Relaxed structures: LaCuS2

Shear strain was applied to LaCuS2 between [0001] and [1-100]. The strain is the decrease of the right angle between them, in hundredths of a radian. Indices refer to the conventional cell of the ordered crystal (P3m1). Only the atoms relaxed in the strained cells.

LaCuS2 (P3m1), relaxed in HSE06 (our DFT code):
{"group": "P3m1", "cell": {"a": 4.135, "c": 6.25}, "sites": [["Cu", "1b", "1/3", "2/3", 0.3947], ["La", "1a", 0, 0, 0.9989], ["S", "1b", "1/3", "2/3", 0.7636], ["S", "1c", "2/3", "1/3", 0.2759]]}

LaCuS2 (P3m1), relaxed in BEEF-vdW (VASP):
{"group": "P3m1", "cell": {"a": 4.156, "c": 6.281}, "sites": [["Cu", "1b", "1/3", "2/3", 0.3944], ["La", "1a", 0, 0, 0.9988], ["S", "1b", "1/3", "2/3", 0.7628], ["S", "1c", "2/3", "1/3", 0.2771]]}

LaCuS2 (P3m1), relaxed in r2SCAN+SOC (our DFT code):
{"group": "P3m1", "cell": {"a": 4.104, "c": 6.24}, "sites": [["Cu", "1b", "1/3", "2/3", 0.3919], ["La", "1a", 0, 0, 0.9998], ["S", "1b", "1/3", "2/3", 0.7579], ["S", "1c", "2/3", "1/3", 0.2836]]}

LaCuS2 (P3m1), relaxed in HISS (our DFT code):
{"group": "P3m1", "cell": {"a": 4.14, "c": 6.251}, "sites": [["Cu", "1b", "1/3", "2/3", 0.3969], ["La", "1a", 0, 0, 0.998], ["S", "1b", "1/3", "2/3", 0.7643], ["S", "1c", "2/3", "1/3", 0.2739]]}

LaCuS2 (P3m1), relaxed in optB88-vdW (SIESTA):
{"group": "P3m1", "cell": {"a": 4.136, "c": 6.249}, "sites": [["Cu", "1b", "1/3", "2/3", 0.3898], ["La", "1a", 0, 0, 0.0001], ["S", "1b", "1/3", "2/3", 0.7596], ["S", "1c", "2/3", "1/3", 0.2837]]}

LaCuS2 (P3m1), +0.75% shear strain between [0001] and [1-100], relaxed in HSE06 (our DFT code):
{"group": "Cm", "cell": {"a": 7.162, "b": 4.135, "c": 6.251, "beta": 90.43}, "sites": [["Cu", "2a", 0.1686, 0.5, 0.3948], ["La", "2a", 0.4993, 0.5, 0.9989], ["S", "2a", 0.1646, 0.5, 0.7636], ["S", "2a", 0.3341, 0, 0.2759]]}

LaCuS2 (P3m1), +0.75% shear strain between [0001] and [1-100], relaxed in PBEsol (our DFT code):
{"group": "Cm", "cell": {"a": 6.996, "b": 4.039, "c": 6.161, "beta": 90.43}, "sites": [["Cu", "2a", 0.1685, 0.5, 0.3882], ["La", "2a", 0.4994, 0.5, 0.002], ["S", "2a", 0.1646, 0.5, 0.7559], ["S", "2a", 0.3342, 0, 0.2871]]}

LaCuS2 (P3m1), +0.75% shear strain between [0001] and [1-100], relaxed in r2SCAN (our DFT code):
{"group": "Cm", "cell": {"a": 7.109, "b": 4.104, "c": 6.24, "beta": 90.43}, "sites": [["Cu", "2a", 0.1684, 0.5, 0.3919], ["La", "2a", 0.4994, 0.5, 0.9998], ["S", "2a", 0.1647, 0.5, 0.7579], ["S", "2a", 0.3341, 0, 0.2836]]}

LaCuS2 (P3m1), +0.75% shear strain between [0001] and [1-100], relaxed in BEEF-vdW (VASP):
{"group": "Cm", "cell": {"a": 7.197, "b": 4.155, "c": 6.281, "beta": 90.43}, "sites": [["Cu", "2a", 0.1693, 0.5, 0.3945], ["La", "2a", 0.499, 0.5, 0.9988], ["S", "2a", 0.1644, 0.5, 0.7627], ["S", "2a", 0.334, 0, 0.2771]]}

LaCuS2 (P3m1), +0.75% shear strain between [0001] and [1-100], relaxed in r2SCAN+SOC (our DFT code):
{"group": "Cm", "cell": {"a": 7.108, "b": 4.104, "c": 6.24, "beta": 90.43}, "sites": [["Cu", "2a", 0.1686, 0.5, 0.3919], ["La", "2a", 0.4994, 0.5, 0.9998], ["S", "2a", 0.1646, 0.5, 0.7579], ["S", "2a", 0.3341, 0, 0.2836]]}

LaCuS2 (P3m1), +0.75% shear strain between [0001] and [1-100], relaxed in HISS (our DFT code):
{"group": "Cm", "cell": {"a": 7.172, "b": 4.14, "c": 6.251, "beta": 90.43}, "sites": [["Cu", "2a", 0.1688, 0.5, 0.397], ["La", "2a", 0.4993, 0.5, 0.998], ["S", "2a", 0.1646, 0.5, 0.7643], ["S", "2a", 0.334, 0, 0.2739]]}

LaCuS2 (P3m1), +1.5% shear strain between [0001] and [1-100], relaxed in HSE06 (our DFT code):
{"group": "Cm", "cell": {"a": 7.162, "b": 4.135, "c": 6.251, "beta": 90.86}, "sites": [["Cu", "2a", 0.1706, 0.5, 0.3949], ["La", "2a", 0.4987, 0.5, 0.9988], ["S", "2a", 0.1626, 0.5, 0.7635], ["S", "2a", 0.3348, 0, 0.2759]]}

LaCuS2 (P3m1), +1.5% shear strain between [0001] and [1-100], relaxed in PBEsol (our DFT code):
{"group": "Cm", "cell": {"a": 6.997, "b": 4.039, "c": 6.161, "beta": 90.86}, "sites": [["Cu", "2a", 0.1702, 0.5, 0.3882], ["La", "2a", 0.4988, 0.5, 0.0019], ["S", "2a", 0.1625, 0.5, 0.7559], ["S", "2a", 0.3351, 0, 0.2871]]}

LaCuS2 (P3m1), +1.5% shear strain between [0001] and [1-100], relaxed in r2SCAN (our DFT code):
{"group": "Cm", "cell": {"a": 7.109, "b": 4.104, "c": 6.24, "beta": 90.86}, "sites": [["Cu", "2a", 0.1702, 0.5, 0.392], ["La", "2a", 0.4988, 0.5, 0.9998], ["S", "2a", 0.1627, 0.5, 0.7578], ["S", "2a", 0.3349, 0, 0.2836]]}

LaCuS2 (P3m1), +1.5% shear strain between [0001] and [1-100], relaxed in BEEF-vdW (VASP):
{"group": "Cm", "cell": {"a": 7.198, "b": 4.155, "c": 6.281, "beta": 90.86}, "sites": [["Cu", "2a", 0.1717, 0.5, 0.3945], ["La", "2a", 0.498, 0.5, 0.9988], ["S", "2a", 0.1622, 0.5, 0.7626], ["S", "2a", 0.3347, 0, 0.2771]]}

LaCuS2 (P3m1), +1.5% shear strain between [0001] and [1-100], relaxed in r2SCAN+SOC (our DFT code):
{"group": "Cm", "cell": {"a": 7.108, "b": 4.104, "c": 6.24, "beta": 90.86}, "sites": [["Cu", "2a", 0.1704, 0.5, 0.3919], ["La", "2a", 0.4987, 0.5, 0.9998], ["S", "2a", 0.1627, 0.5, 0.7578], ["S", "2a", 0.3348, 0, 0.2836]]}

LaCuS2 (P3m1), +1.5% shear strain between [0001] and [1-100], relaxed in HISS (our DFT code):
{"group": "Cm", "cell": {"a": 7.172, "b": 4.14, "c": 6.251, "beta": 90.86}, "sites": [["Cu", "2a", 0.1709, 0.5, 0.3971], ["La", "2a", 0.4986, 0.5, 0.998], ["S", "2a", 0.1625, 0.5, 0.7642], ["S", "2a", 0.3347, 0, 0.2738]]}

LaCuS2 (P3m1), +2.25% shear strain between [0001] and [1-100], relaxed in HSE06 (our DFT code):
{"group": "Cm", "cell": {"a": 7.162, "b": 4.135, "c": 6.251, "beta": 91.29}, "sites": [["Cu", "2a", 0.1724, 0.5, 0.395], ["La", "2a", 0.498, 0.5, 0.9988], ["S", "2a", 0.1606, 0.5, 0.7635], ["S", "2a", 0.3356, 0, 0.2758]]}

LaCuS2 (P3m1), +2.25% shear strain between [0001] and [1-100], relaxed in PBEsol (our DFT code):
{"group": "Cm", "cell": {"a": 6.997, "b": 4.039, "c": 6.161, "beta": 91.29}, "sites": [["Cu", "2a", 0.172, 0.5, 0.3883], ["La", "2a", 0.4982, 0.5, 0.0019], ["S", "2a", 0.1605, 0.5, 0.7558], ["S", "2a", 0.336, 0, 0.2871]]}

LaCuS2 (P3m1), +2.25% shear strain between [0001] and [1-100], relaxed in r2SCAN (our DFT code):
{"group": "Cm", "cell": {"a": 7.109, "b": 4.104, "c": 6.24, "beta": 91.29}, "sites": [["Cu", "2a", 0.1718, 0.5, 0.3921], ["La", "2a", 0.4983, 0.5, 0.9997], ["S", "2a", 0.1608, 0.5, 0.7578], ["S", "2a", 0.3357, 0, 0.2835]]}

LaCuS2 (P3m1), +2.25% shear strain between [0001] and [1-100], relaxed in BEEF-vdW (VASP):
{"group": "Cm", "cell": {"a": 7.198, "b": 4.155, "c": 6.281, "beta": 91.29}, "sites": [["Cu", "2a", 0.1743, 0.5, 0.3947], ["La", "2a", 0.4971, 0.5, 0.9988], ["S", "2a", 0.16, 0.5, 0.7625], ["S", "2a", 0.3353, 0, 0.2772]]}

LaCuS2 (P3m1), +2.25% shear strain between [0001] and [1-100], relaxed in r2SCAN+SOC (our DFT code):
{"group": "Cm", "cell": {"a": 7.108, "b": 4.104, "c": 6.24, "beta": 91.29}, "sites": [["Cu", "2a", 0.1722, 0.5, 0.3921], ["La", "2a", 0.4981, 0.5, 0.9997], ["S", "2a", 0.1607, 0.5, 0.7577], ["S", "2a", 0.3356, 0, 0.2836]]}

LaCuS2 (P3m1), +2.25% shear strain between [0001] and [1-100], relaxed in HISS (our DFT code):
{"group": "Cm", "cell": {"a": 7.172, "b": 4.14, "c": 6.251, "beta": 91.29}, "sites": [["Cu", "2a", 0.1729, 0.5, 0.3972], ["La", "2a", 0.4979, 0.5, 0.998], ["S", "2a", 0.1605, 0.5, 0.7641], ["S", "2a", 0.3354, 0, 0.2738]]}

LaCuS2 (P3m1), +2.25% shear strain between [0001] and [1-100], relaxed in optB88-vdW (SIESTA):
{"group": "Cm", "cell": {"a": 7.164, "b": 4.136, "c": 6.252, "beta": 91.29}, "sites": [["Cu", "2a", 0.1738, 0.5, 0.3902], ["La", "2a", 0.4975, 0.5, 0.9999], ["S", "2a", 0.1596, 0.5, 0.7594], ["S", "2a", 0.3358, 0, 0.2836]]}
